Relaxed structures: PdAu

The outermost plane of Au on both faces of a (11-20) film of PdAu was replaced by Cu, Zn or Ag. The film has 12 atoms in its cell. They relaxed, at the in-plane lattice that an earlier step gave it.

A (11-20) film of PdAu, about 8 Å thick, relaxed in PBEsol (GPAW) (doubtful):
12
Lattice="4.6563 0 0 0 4.8462 0 0 0 20.0024" pbc="T T F"
Au 2.328 2.371 6.479
Pd 0 0.919 6.678
Au 2.328 4.782 7.762
Pd 0 3.277 7.92
Pd 0 0.802 9.32
Au 2.328 2.387 9.304
Pd 0 3.225 10.683
Au 2.328 4.81 10.698
Pd 0 0.854 12.083
Au 2.328 2.359 12.241
Pd 0 3.342 13.324
Au 2.328 4.794 13.524

A (11-20) film of PdAu, about 8 Å thick, with Cu for the outermost Au, relaxed in PBEsol (GPAW) (doubtful):
12
Lattice="4.6563 0 0 0 4.8462 0 0 0 19.9313" pbc="T T F"
Pd 0 0.969 6.672
Cu 2.328 2.305 6.754
Au 2.328 4.741 7.635
Pd 0 3.302 7.892
Pd 0 0.827 9.275
Au 2.328 2.394 9.295
Au 2.328 4.817 10.636
Pd 0 3.25 10.656
Pd 0 0.879 12.039
Au 2.328 2.318 12.296
Cu 2.328 4.728 13.177
Pd 0 3.392 13.26

A (11-20) film of PdAu, about 8 Å thick, with Zn for the outermost Au, relaxed in PBEsol (GPAW) (doubtful):
12
Lattice="4.6563 0 0 0 4.8462 0 0 0 19.9313" pbc="T T F"
Pd 0 0.966 6.589
Zn 2.328 2.313 6.692
Au 2.328 4.752 7.627
Pd 0 3.289 7.896
Pd 0 0.83 9.257
Au 2.328 2.389 9.3
Au 2.328 4.812 10.632
Pd 0 3.253 10.675
Pd 0 0.866 12.035
Au 2.328 2.329 12.304
Zn 2.328 4.736 13.239
Pd 0 3.389 13.342

A (11-20) film of PdAu, about 8 Å thick, with Ag for the outermost Au, relaxed in PBEsol (GPAW) (doubtful):
12
Lattice="4.6563 0 0 0 4.8462 0 0 0 19.9313" pbc="T T F"
Ag 2.328 2.388 6.429
Pd 0 0.891 6.662
Au 2.328 4.791 7.73
Pd 0 3.271 7.89
Au 2.328 2.389 9.246
Pd 0 0.808 9.29
Pd 0 3.231 10.641
Au 2.328 4.812 10.685
Pd 0 0.848 12.041
Au 2.328 2.368 12.202
Pd 0 3.315 13.27
Ag 2.328 4.811 13.503
